Relaxed structures: TiWVC3

Biaxial strain was applied to TiWVC3 in the (10-10) plane. Positive strain is tensile. The atoms and the rest of the lattice relaxed, so that the only stress is the imposed one.

TiWVC3 (P3m1), relaxed in HSE12s:
{"group": "P3m1", "cell": {"a": 2.995, "c": 7.361}, "sites": [["C", "1a", 0, 0, 0.1779], ["C", "1b", "1/3", "2/3", 0.4919], ["C", "1c", "2/3", "1/3", 0.8316], ["Ti", "1a", 0, 0, 0.6607], ["V", "1c", "2/3", "1/3", 0.3327], ["W", "1b", "1/3", "2/3", 0.0052]]}

TiWVC3 (P3m1), -1% biaxial strain in the (10-10) plane, relaxed in r2SCAN:
{"group": "Cm", "cell": {"a": 5.267, "b": 2.992, "c": 7.352, "beta": 90.15}, "sites": [["C", "2a", 0.1673, 0.5, 0.824], ["C", "2a", 0.3326, 0, 0.1677], ["C", "2a", 0.4998, 0.5, 0.507], ["Ti", "2a", 0.1664, 0.5, 0.3393], ["V", "2a", 0.3344, 0, 0.6667], ["W", "2a", 0.4994, 0.5, 0.9952]]}

TiWVC3 (P3m1), -1% biaxial strain in the (10-10) plane, relaxed in PBEsol:
{"group": "Cm", "cell": {"a": 5.237, "b": 2.974, "c": 7.304, "beta": 90.2}, "sites": [["C", "2a", 0.1672, 0.5, 0.823], ["C", "2a", 0.3327, 0, 0.1687], ["C", "2a", 0.4999, 0.5, 0.5073], ["Ti", "2a", 0.1664, 0.5, 0.3394], ["V", "2a", 0.3342, 0, 0.6661], ["W", "2a", 0.4996, 0.5, 0.9956]]}

TiWVC3 (P3m1), -0.5% biaxial strain in the (10-10) plane, relaxed in r2SCAN:
{"group": "Cm", "cell": {"a": 5.251, "b": 3.007, "c": 7.389, "beta": 90.07}, "sites": [["C", "2a", 0.167, 0.5, 0.8243], ["C", "2a", 0.333, 0, 0.1676], ["C", "2a", 0.4999, 0.5, 0.5071], ["Ti", "2a", 0.1665, 0.5, 0.3392], ["V", "2a", 0.3339, 0, 0.6666], ["W", "2a", 0.4997, 0.5, 0.9953]]}

TiWVC3 (P3m1), -0.5% biaxial strain in the (10-10) plane, relaxed in PBEsol:
{"group": "Cm", "cell": {"a": 5.22, "b": 2.989, "c": 7.341, "beta": 90.1}, "sites": [["C", "2a", 0.1669, 0.5, 0.8232], ["C", "2a", 0.333, 0, 0.1685], ["C", "2a", 0.4999, 0.5, 0.5073], ["Ti", "2a", 0.1665, 0.5, 0.3393], ["V", "2a", 0.3338, 0, 0.666], ["W", "2a", 0.4998, 0.5, 0.9957]]}

TiWVC3 (P3m1), +0.5% biaxial strain in the (10-10) plane, relaxed in r2SCAN:
{"group": "Cm", "cell": {"a": 5.22, "b": 3.038, "c": 7.464, "beta": 90.07}, "sites": [["C", "2a", 0.1663, 0.5, 0.1671], ["C", "2a", 0.3337, 0, 0.8247], ["C", "2a", 0.4999, 0.5, 0.5071], ["Ti", "2a", 0.3332, 0, 0.3391], ["V", "2a", 0.1672, 0.5, 0.6665], ["W", "2a", 0.4997, 0.5, 0.9954]]}

TiWVC3 (P3m1), +0.5% biaxial strain in the (10-10) plane, relaxed in PBEsol:
{"group": "Cm", "cell": {"a": 5.187, "b": 3.019, "c": 7.415, "beta": 90.1}, "sites": [["C", "2a", 0.1664, 0.5, 0.1681], ["C", "2a", 0.3336, 0, 0.8237], ["C", "2a", 0.4999, 0.5, 0.5074], ["Ti", "2a", 0.3332, 0, 0.3392], ["V", "2a", 0.1671, 0.5, 0.6659], ["W", "2a", 0.4998, 0.5, 0.9957]]}

TiWVC3 (P3m1), +1% biaxial strain in the (10-10) plane, relaxed in r2SCAN:
{"group": "Cm", "cell": {"a": 5.205, "b": 3.053, "c": 7.501, "beta": 90.13}, "sites": [["C", "2a", 0.0001, 0, 0.4928], ["C", "2a", 0.166, 0.5, 0.175], ["C", "2a", 0.334, 0, 0.8331], ["Ti", "2a", 0.167, 0.5, 0.661], ["V", "2a", 0.3323, 0, 0.3335], ["W", "2a", 0.0005, 0, 0.0046]]}

TiWVC3 (P3m1), +1% biaxial strain in the (10-10) plane, relaxed in PBEsol:
{"group": "Cm", "cell": {"a": 5.172, "b": 3.034, "c": 7.451, "beta": 90.18}, "sites": [["C", "2a", 0.166, 0.5, 0.1679], ["C", "2a", 0.3339, 0, 0.8239], ["C", "2a", 0.4999, 0.5, 0.5074], ["Ti", "2a", 0.333, 0, 0.3391], ["V", "2a", 0.1675, 0.5, 0.6659], ["W", "2a", 0.4996, 0.5, 0.9958]]}

TiWVC3 (P3m1), +1% biaxial strain in the (10-10) plane, relaxed in HSE12s:
{"group": "Cm", "cell": {"a": 5.156, "b": 3.025, "c": 7.435, "beta": 90.11}, "sites": [["C", "2a", 0.166, 0.5, 0.1681], ["C", "2a", 0.334, 0, 0.8226], ["C", "2a", 0.4996, 0.5, 0.5082], ["Ti", "2a", 0.3329, 0, 0.3391], ["V", "2a", 0.1678, 0.5, 0.667], ["W", "2a", 0.4997, 0.5, 0.995]]}

TiWVC3 (P3m1), +1% biaxial strain in the (10-10) plane, relaxed in HSE06:
{"group": "Cm", "cell": {"a": 5.169, "b": 3.033, "c": 7.455, "beta": 90.13}, "sites": [["C", "2a", 0.1661, 0.5, 0.1678], ["C", "2a", 0.3339, 0, 0.8233], ["C", "2a", 0.4997, 0.5, 0.5079], ["Ti", "2a", 0.3329, 0, 0.3391], ["V", "2a", 0.1677, 0.5, 0.6666], ["W", "2a", 0.4996, 0.5, 0.9953]]}

TiWVC3 (P3m1), +1% biaxial strain in the (10-10) plane, other dimensions held, relaxed in r2SCAN:
{"group": "Cm", "cell": {"a": 5.235, "b": 3.053, "c": 7.501, "beta": 90.0}, "sites": [["C", "2a", 0.1662, 0.5, 0.8333], ["C", "2a", 0.3338, 0, 0.1748], ["C", "2a", 0.4999, 0.5, 0.4929], ["Ti", "2a", 0.3331, 0, 0.661], ["V", "2a", 0.1674, 0.5, 0.3334], ["W", "2a", 0.4997, 0.5, 0.0047]]}

TiWVC3 (P3m1), +1% biaxial strain in the (10-10) plane, other dimensions held, relaxed in PBEsol:
{"group": "Cm", "cell": {"a": 5.203, "b": 3.034, "c": 7.451, "beta": 90.0}, "sites": [["C", "2a", 0.0001, 0, 0.5074], ["C", "2a", 0.1662, 0.5, 0.8241], ["C", "2a", 0.3338, 0, 0.1676], ["Ti", "2a", 0.1669, 0.5, 0.3391], ["V", "2a", 0.3328, 0, 0.6661], ["W", "2a", 0.0002, 0, 0.9957]]}
